Relaxed structures: InAl2P2Sb

Hydrostatic pressure was applied to InAl2P2Sb. The atoms and the lattice relaxed at each pressure.

InAl2P2Sb (I-4m2), relaxed in r2SCAN (VASP):
{"group": "I-4m2", "cell": {"a": 4.13, "c": 17.58}, "sites": [["Al", "4e", 0, 0, 0.158], ["In", "2b", 0, 0, 0.5], ["P", "4f", 0, 0.5, 0.5862], ["Sb", "2c", 0, 0.5, 0.25]]}

InAl2P2Sb (I-4m2), relaxed in LDA (Quantum ESPRESSO):
{"group": "I-4m2", "cell": {"a": 4.085, "c": 17.352}, "sites": [["Al", "4e", 0, 0, 0.1579], ["In", "2b", 0, 0, 0.5], ["P", "4f", 0, 0.5, 0.5858], ["Sb", "2c", 0, 0.5, 0.25]]}

InAl2P2Sb (I-4m2), relaxed in BEEF-vdW (VASP):
{"group": "I-4m2", "cell": {"a": 4.169, "c": 17.764}, "sites": [["Al", "4e", 0, 0, 0.158], ["In", "2b", 0, 0, 0.5], ["P", "4f", 0, 0.5, 0.5867], ["Sb", "2c", 0, 0.5, 0.25]]}

InAl2P2Sb (I-4m2), relaxed in SCAN (VASP):
{"group": "I-4m2", "cell": {"a": 4.119, "c": 17.564}, "sites": [["Al", "4e", 0, 0, 0.1579], ["In", "2b", 0, 0, 0.5], ["P", "4f", 0, 0.5, 0.5861], ["Sb", "2c", 0, 0.5, 0.25]]}

InAl2P2Sb (I-4m2), at 2 GPa, relaxed in r2SCAN (VASP):
{"group": "I-4m2", "cell": {"a": 4.093, "c": 17.421}, "sites": [["Al", "4e", 0, 0, 0.1578], ["In", "2b", 0, 0, 0.5], ["P", "4f", 0, 0.5, 0.5863], ["Sb", "2c", 0, 0.5, 0.25]]}

InAl2P2Sb (I-4m2), at 2 GPa, relaxed in PBEsol (VASP):
{"group": "I-4m2", "cell": {"a": 4.084, "c": 17.354}, "sites": [["Al", "4e", 0, 0, 0.1576], ["In", "2b", 0, 0, 0.5], ["P", "4f", 0, 0.5, 0.5859], ["Sb", "2c", 0, 0.5, 0.25]]}

InAl2P2Sb (I-4m2), at 2 GPa, relaxed in BEEF-vdW (VASP):
{"group": "I-4m2", "cell": {"a": 4.126, "c": 17.585}, "sites": [["Al", "4e", 0, 0, 0.1579], ["In", "2b", 0, 0, 0.5], ["P", "4f", 0, 0.5, 0.5868], ["Sb", "2c", 0, 0.5, 0.25]]}

InAl2P2Sb (I-4m2), at 2 GPa, relaxed in SCAN (VASP):
{"group": "I-4m2", "cell": {"a": 4.084, "c": 17.4}, "sites": [["Al", "4e", 0, 0, 0.1578], ["In", "2b", 0, 0, 0.5], ["P", "4f", 0, 0.5, 0.5862], ["Sb", "2c", 0, 0.5, 0.25]]}

InAl2P2Sb (I-4m2), at 4 GPa, relaxed in r2SCAN (VASP):
{"group": "I-4m2", "cell": {"a": 4.06, "c": 17.278}, "sites": [["Al", "4e", 0, 0, 0.1577], ["In", "2b", 0, 0, 0.5], ["P", "4f", 0, 0.5, 0.5863], ["Sb", "2c", 0, 0.5, 0.25]]}

InAl2P2Sb (I-4m2), at 4 GPa, relaxed in PBEsol (VASP):
{"group": "I-4m2", "cell": {"a": 4.05, "c": 17.206}, "sites": [["Al", "4e", 0, 0, 0.1574], ["In", "2b", 0, 0, 0.5], ["P", "4f", 0, 0.5, 0.586], ["Sb", "2c", 0, 0.5, 0.25]]}

InAl2P2Sb (I-4m2), at 4 GPa, relaxed in BEEF-vdW (VASP):
{"group": "I-4m2", "cell": {"a": 4.09, "c": 17.426}, "sites": [["Al", "4e", 0, 0, 0.1577], ["In", "2b", 0, 0, 0.5], ["P", "4f", 0, 0.5, 0.5868], ["Sb", "2c", 0, 0.5, 0.25]]}

InAl2P2Sb (I-4m2), at 4 GPa, relaxed in SCAN (VASP):
{"group": "I-4m2", "cell": {"a": 4.052, "c": 17.253}, "sites": [["Al", "4e", 0, 0, 0.1577], ["In", "2b", 0, 0, 0.5], ["P", "4f", 0, 0.5, 0.5862], ["Sb", "2c", 0, 0.5, 0.25]]}

InAl2P2Sb (I-4m2), at 8 GPa, relaxed in r2SCAN (VASP):
{"group": "I-4m2", "cell": {"a": 4.004, "c": 17.028}, "sites": [["Al", "4e", 0, 0, 0.1575], ["In", "2b", 0, 0, 0.5], ["P", "4f", 0, 0.5, 0.5865], ["Sb", "2c", 0, 0.5, 0.25]]}

InAl2P2Sb (I-4m2), at 8 GPa, relaxed in PBEsol (VASP):
{"group": "I-4m2", "cell": {"a": 3.994, "c": 16.946}, "sites": [["Al", "4e", 0, 0, 0.1572], ["In", "2b", 0, 0, 0.5], ["P", "4f", 0, 0.5, 0.5861], ["Sb", "2c", 0, 0.5, 0.25]]}

InAl2P2Sb (I-4m2), at 8 GPa, relaxed in LDA (Quantum ESPRESSO):
{"group": "I-4m2", "cell": {"a": 3.963, "c": 16.808}, "sites": [["Al", "4e", 0, 0, 0.1575], ["In", "2b", 0, 0, 0.5], ["P", "4f", 0, 0.5, 0.5862], ["Sb", "2c", 0, 0.5, 0.25]]}

InAl2P2Sb (I-4m2), at 8 GPa, relaxed in BEEF-vdW (VASP):
{"group": "I-4m2", "cell": {"a": 4.027, "c": 17.155}, "sites": [["Al", "4e", 0, 0, 0.1575], ["In", "2b", 0, 0, 0.5], ["P", "4f", 0, 0.5, 0.5869], ["Sb", "2c", 0, 0.5, 0.25]]}

InAl2P2Sb (I-4m2), at 8 GPa, relaxed in SCAN (VASP):
{"group": "I-4m2", "cell": {"a": 3.996, "c": 17.009}, "sites": [["Al", "4e", 0, 0, 0.1575], ["In", "2b", 0, 0, 0.5], ["P", "4f", 0, 0.5, 0.5863], ["Sb", "2c", 0, 0.5, 0.25]]}
